Relaxed structures: ZnTa2O6

Films of ZnTa2O6 with (100) faces were cut to different thicknesses. Each has the bulk's composition, and bare surfaces. Indices refer to the conventional cell of the ordered crystal (Imm2). The in-plane lattice was held at the bulk's, and all atoms relaxed.

The (100) surface of ZnTa2O6 (Imm2), 5.6 Å film, relaxed in HSE06:
18
Lattice="7.4864 0 0 0 5.1614 0 0 0 18.3726" pbc="T T F"
O 2.231 3.326 6.774
O 5.255 3.326 6.774
Zn 3.743 2.23 6.962
O 3.743 0.361 7.358
O 0 5.03 7.4
Ta 1.859 4.763 7.84
Ta 5.628 4.763 7.84
O 1.846 1.374 8.917
O 5.64 1.374 8.917
O 1.897 3.954 9.456
O 5.589 3.954 9.456
Ta 1.885 2.182 10.532
Ta 5.602 2.182 10.532
O 3.743 2.449 10.972
O 0 2.942 11.015
Zn 0 4.811 11.411
O 1.512 0.745 11.599
O 5.974 0.745 11.599

The (100) surface of ZnTa2O6 (Imm2), 5.6 Å film, relaxed in PBEsol:
18
Lattice="7.4708 0 0 0 5.1466 0 0 0 18.3726" pbc="T T F"
O 2.223 3.284 6.812
O 5.248 3.284 6.812
Zn 3.735 2.211 7.056
O 3.735 0.33 7.335
O 0 5.067 7.358
Ta 1.846 4.762 7.832
Ta 5.624 4.762 7.832
O 1.917 1.384 8.91
O 5.554 1.384 8.91
O 1.818 3.957 9.463
O 5.653 3.957 9.463
Ta 1.889 2.189 10.54
Ta 5.582 2.189 10.54
O 3.735 2.494 11.014
O 0 2.903 11.037
Zn 0 4.784 11.317
O 1.512 0.711 11.561
O 5.959 0.711 11.561

The (100) surface of ZnTa2O6 (Imm2), 5.6 Å film, relaxed in r2SCAN:
18
Lattice="7.4833 0 0 0 5.152 0 0 0 18.3726" pbc="T T F"
O 2.227 3.294 6.802
O 5.256 3.294 6.802
Zn 3.742 2.217 7.046
O 3.742 0.337 7.345
O 0 5.058 7.371
Ta 1.852 4.761 7.833
Ta 5.631 4.761 7.833
O 1.897 1.388 8.909
O 5.587 1.388 8.909
O 1.845 3.964 9.464
O 5.638 3.964 9.464
Ta 1.89 2.185 10.539
Ta 5.594 2.185 10.539
O 3.742 2.482 11.001
O 0 2.913 11.027
Zn 0 4.793 11.327
O 1.514 0.718 11.57
O 5.969 0.718 11.57

The (100) surface of ZnTa2O6 (Imm2), 5.6 Å film, relaxed in r2SCAN+rVV10:
18
Lattice="7.4626 0 0 0 5.135 0 0 0 18.3726" pbc="T T F"
O 2.211 3.269 6.819
O 5.251 3.269 6.819
Zn 3.731 2.206 7.088
O 3.731 0.318 7.337
O 0 5.073 7.356
Ta 1.842 4.748 7.831
Ta 5.621 4.748 7.831
O 1.929 1.39 8.907
O 5.534 1.39 8.907
O 1.802 3.957 9.465
O 5.66 3.957 9.465
Ta 1.889 2.181 10.542
Ta 5.573 2.181 10.542
O 3.731 2.506 11.017
O 0 2.885 11.036
Zn 0 4.773 11.284
O 1.52 0.701 11.554
O 5.943 0.701 11.554

The (100) surface of ZnTa2O6 (Imm2), 8.4 Å film, relaxed in HSE06:
27
Lattice="7.4864 0 0 0 5.1614 0 0 0 21.1862" pbc="T T F"
O 2.272 3.528 6.465
O 5.215 3.528 6.465
Zn 3.743 2.383 6.733
O 3.743 0.586 7.438
O 0 4.886 7.362
Ta 1.891 4.773 7.76
Ta 5.595 4.773 7.76
O 2.209 3.633 9.122
O 5.278 3.633 9.122
O 1.411 0.981 9.265
O 6.075 0.981 9.265
O 3.743 1.972 10.593
Ta 1.868 2.279 10.593
Ta 5.618 2.279 10.593
O 0 3.181 10.593
Zn 0 5.136 10.593
O 1.411 0.981 11.921
O 6.075 0.981 11.921
O 2.209 3.633 12.064
O 5.278 3.633 12.064
Ta 1.891 4.773 13.426
Ta 5.595 4.773 13.426
O 3.743 0.586 13.748
O 0 4.886 13.824
Zn 3.743 2.383 14.453
O 2.272 3.528 14.721
O 5.215 3.528 14.721

The (100) surface of ZnTa2O6 (Imm2), 8.4 Å film, relaxed in PBEsol:
27
Lattice="7.4708 0 0 0 5.1466 0 0 0 21.1862" pbc="T T F"
O 2.266 3.5 6.465
O 5.205 3.5 6.465
Zn 3.735 2.38 6.771
O 0 4.873 7.345
O 3.735 0.589 7.444
Ta 1.889 4.768 7.756
Ta 5.582 4.768 7.756
O 2.215 3.617 9.122
O 5.256 3.617 9.122
O 1.398 0.973 9.261
O 6.073 0.973 9.261
O 3.735 1.961 10.593
Ta 1.859 2.283 10.593
Ta 5.612 2.283 10.593
O 0 3.199 10.593
Zn 0 5.14 10.593
O 1.398 0.973 11.925
O 6.073 0.973 11.925
O 2.215 3.617 12.065
O 5.256 3.617 12.065
Ta 1.889 4.768 13.43
Ta 5.582 4.768 13.43
O 3.735 0.589 13.742
O 0 4.873 13.841
Zn 3.735 2.38 14.415
O 2.266 3.5 14.721
O 5.205 3.5 14.721

The (100) surface of ZnTa2O6 (Imm2), 8.4 Å film, relaxed in r2SCAN:
27
Lattice="7.4833 0 0 0 5.152 0 0 0 21.1862" pbc="T T F"
O 2.273 3.511 6.466
O 5.21 3.511 6.466
Zn 3.742 2.383 6.773
O 3.742 0.591 7.449
O 0 4.869 7.355
Ta 1.892 4.769 7.759
Ta 5.591 4.769 7.759
O 2.229 3.626 9.123
O 5.255 3.626 9.123
O 1.398 0.981 9.263
O 6.085 0.981 9.263
O 3.742 1.942 10.593
Ta 1.868 2.28 10.593
Ta 5.615 2.28 10.593
O 0 3.194 10.593
Zn 0 5.138 10.593
O 1.398 0.981 11.923
O 6.085 0.981 11.923
O 2.229 3.626 12.063
O 5.255 3.626 12.063
Ta 1.892 4.769 13.428
Ta 5.591 4.769 13.428
O 3.742 0.591 13.737
O 0 4.869 13.831
Zn 3.742 2.383 14.413
O 2.273 3.511 14.72
O 5.21 3.511 14.72

The (100) surface of ZnTa2O6 (Imm2), 8.4 Å film, relaxed in r2SCAN+rVV10:
27
Lattice="7.4626 0 0 0 5.135 0 0 0 21.1862" pbc="T T F"
O 2.261 3.495 6.474
O 5.201 3.495 6.474
Zn 3.731 2.377 6.79
O 0 4.855 7.357
O 3.731 0.59 7.461
Ta 1.888 4.757 7.765
Ta 5.575 4.757 7.765
O 2.238 3.615 9.13
O 5.225 3.615 9.13
O 1.387 0.978 9.263
O 6.075 0.978 9.263
O 3.731 1.908 10.593
Ta 1.865 2.276 10.593
Ta 5.597 2.276 10.593
O 0 3.189 10.593
Zn 0 5.127 10.593
O 1.387 0.978 11.923
O 6.075 0.978 11.923
O 2.238 3.615 12.056
O 5.225 3.615 12.056
Ta 1.888 4.757 13.421
Ta 5.575 4.757 13.421
O 3.731 0.59 13.725
O 0 4.855 13.829
Zn 3.731 2.377 14.396
O 2.261 3.495 14.713
O 5.201 3.495 14.713

The (100) surface of ZnTa2O6 (Imm2), 11.3 Å film, relaxed in HSE06:
36
Lattice="7.4864 0 0 0 5.1614 0 0 0 23.9997" pbc="T T F"
O 2.25 3.407 6.672
O 5.236 3.407 6.672
Zn 3.743 2.297 6.844
O 3.743 0.467 7.371
O 0 4.884 7.448
Ta 1.885 4.787 7.821
Ta 5.601 4.787 7.821
O 1.613 1.368 8.873
O 5.873 1.368 8.873
O 2.123 3.952 9.414
O 5.363 3.952 9.414
Ta 1.838 2.236 10.465
Ta 5.648 2.236 10.465
O 3.743 2.027 10.618
O 0 2.991 10.698
Zn 0 4.813 11.215
O 1.511 0.767 11.651
O 5.976 0.767 11.651
O 2.233 3.347 12.349
O 5.254 3.347 12.349
Zn 3.743 2.232 12.784
O 3.743 0.411 13.301
O 0 4.607 13.382
Ta 1.905 4.817 13.534
Ta 5.581 4.817 13.534
O 1.62 1.371 14.586
O 5.866 1.371 14.586
O 2.13 3.949 15.127
O 5.356 3.949 15.127
Ta 1.858 2.206 16.179
Ta 5.628 2.206 16.179
O 3.743 2.304 16.552
O 0 3.048 16.628
Zn 0 4.877 17.155
O 1.493 0.826 17.328
O 5.993 0.826 17.328

The (100) surface of ZnTa2O6 (Imm2), 11.3 Å film, relaxed in PBEsol:
36
Lattice="7.4708 0 0 0 5.1466 0 0 0 23.9997" pbc="T T F"
O 2.244 3.372 6.696
O 5.226 3.372 6.696
Zn 3.735 2.285 6.899
O 3.735 0.459 7.381
O 0 4.865 7.447
Ta 1.883 4.777 7.832
Ta 5.588 4.777 7.832
O 1.6 1.382 8.858
O 5.871 1.382 8.858
O 2.125 3.958 9.441
O 5.345 3.958 9.441
Ta 1.832 2.234 10.468
Ta 5.639 2.234 10.468
O 3.735 2.01 10.604
O 0 2.995 10.715
Zn 0 4.804 11.215
O 1.507 0.752 11.651
O 5.964 0.752 11.651
O 2.228 3.326 12.349
O 5.243 3.326 12.349
Zn 3.735 2.231 12.785
O 3.735 0.421 13.285
O 0 4.583 13.396
Ta 1.903 4.807 13.532
Ta 5.568 4.807 13.532
O 1.61 1.385 14.558
O 5.861 1.385 14.558
O 2.135 3.955 15.142
O 5.335 3.955 15.142
Ta 1.853 2.204 16.167
Ta 5.618 2.204 16.167
O 3.735 2.291 16.553
O 0 3.033 16.618
Zn 0 4.858 17.101
O 1.491 0.799 17.304
O 5.98 0.799 17.304

The (100) surface of ZnTa2O6 (Imm2), 11.3 Å film, relaxed in r2SCAN:
36
Lattice="7.4833 0 0 0 5.152 0 0 0 23.9997" pbc="T T F"
O 2.251 3.385 6.694
O 5.232 3.385 6.694
Zn 3.742 2.29 6.898
O 3.742 0.465 7.391
O 0 4.854 7.47
Ta 1.888 4.778 7.838
Ta 5.596 4.778 7.838
O 1.598 1.388 8.858
O 5.886 1.388 8.858
O 2.145 3.965 9.445
O 5.338 3.965 9.445
Ta 1.838 2.233 10.466
Ta 5.646 2.233 10.466
O 3.742 1.993 10.612
O 0 2.995 10.702
Zn 0 4.805 11.21
O 1.501 0.761 11.652
O 5.982 0.761 11.652
O 2.241 3.337 12.348
O 5.243 3.337 12.348
Zn 3.742 2.229 12.79
O 3.742 0.419 13.298
O 0 4.569 13.388
Ta 1.904 4.809 13.533
Ta 5.579 4.809 13.533
O 1.597 1.389 14.555
O 5.887 1.389 14.555
O 2.144 3.964 15.141
O 5.339 3.964 15.141
Ta 1.854 2.202 16.162
Ta 5.629 2.202 16.162
O 3.742 2.278 16.53
O 0 3.041 16.609
Zn 0 4.866 17.101
O 1.49 0.809 17.306
O 5.993 0.809 17.306

The (100) surface of ZnTa2O6 (Imm2), 11.3 Å film, relaxed in r2SCAN+rVV10:
36
Lattice="7.4626 0 0 0 5.135 0 0 0 23.9997" pbc="T T F"
O 2.241 3.373 6.716
O 5.222 3.373 6.716
Zn 3.731 2.285 6.929
O 3.731 0.464 7.419
O 0 4.82 7.512
Ta 1.887 4.761 7.867
Ta 5.576 4.761 7.867
O 1.581 1.396 8.857
O 5.882 1.396 8.857
O 2.163 3.963 9.479
O 5.299 3.963 9.479
Ta 1.835 2.226 10.473
Ta 5.628 2.226 10.473
O 3.731 1.954 10.612
O 0 2.987 10.702
Zn 0 4.791 11.202
O 1.492 0.757 11.661
O 5.97 0.757 11.661
O 2.239 3.324 12.338
O 5.224 3.324 12.338
Zn 3.731 2.223 12.797
O 3.731 0.42 13.297
O 0 4.521 13.387
Ta 1.897 4.793 13.527
Ta 5.566 4.793 13.527
O 1.568 1.395 14.521
O 5.895 1.395 14.521
O 2.15 3.964 15.142
O 5.312 3.964 15.142
Ta 1.845 2.194 16.133
Ta 5.618 2.194 16.133
O 3.731 2.253 16.487
O 0 3.032 16.581
Zn 0 4.853 17.07
O 1.49 0.805 17.283
O 5.972 0.805 17.283
